Ag6InAuS4 (R-3)

The starting structure is that of Na3AuS2 (R-3c), with half of the Au replaced by In and Na replaced by Ag in one ordered arrangement.

How was it computed?
VASP relaxed the cell in PBEsol, with PBE PAW potentials (S, Ag, In_d, Au), a 520 eV cutoff, Gaussian smearing of 0.1 eV. That geometry also served for the hybrid HSE06@PBE (GPAW). A copy was also relaxed with the machine-learned potential PET-OMAD-S.

Computing times, on virtual CPUs of a shared server
Method | k-points | One run
PBEsol (VASP) | 5×5×5 | not given
HSE06@PBE (GPAW) | 3×3×3 | 5.8 min on 4 CPUs
PET-OMAD-S | n/a | under 1 s on 1 CPU
One run is the wall time to compute the 12-atom cell from scratch, at fixed geometry with those k-points, plus any analysis of its bands, orbitals and charges, which differs between methods.

A machine-learned potential finds that this structure, once disturbed, distorts and gains at least 82 meV per atom. The HSE06@PBE k-mesh misses a band edge, which was reached by a step of 0.20 eV along the PBEsol bands. The formation energy's elemental references include the S8 molecule.

What does the calculation predict?
Property | PBEsol | HSE06@PBE | PET-OMAD-S
Band gap (eV) | 0.53 | 1.19 | n/a
Formation energy (eV/atom) | 0.036 | n/a | 0.028
Volume per atom (Å³) | 19.47 | n/a | 19.43
Harmonic-mean electron mass (m_e) | 0.369 | n/a | n/a

In PBEsol the gap is indirect; the valence edge is mainly S p and Ag d.

What is known of its stability?
At 0 K, PET-OMAD-S finds almost no stiffness against one strain. In PBEsol it is unstable against its elements.

Where are the atoms?
The crystal is trigonal (R-3). Its primitive cell in POSCAR format:
Ag6InAuS4
1.0
3.2384 1.8697 6.4296
-3.2384 1.8697 6.4296
0 -3.7394 6.4296
S Ag In Au
4 6 1 1
Direct
0.1242 0.1242 0.1242
0.3566 0.3566 0.3566
0.6434 0.6434 0.6434
0.8758 0.8758 0.8758
0.4844 0.0022 0.7487
0.7487 0.4844 0.0022
0.0022 0.7487 0.4844
0.5156 0.9978 0.2513
0.2513 0.5156 0.9978
0.9978 0.2513 0.5156
0.5 0.5 0.5
0 0 0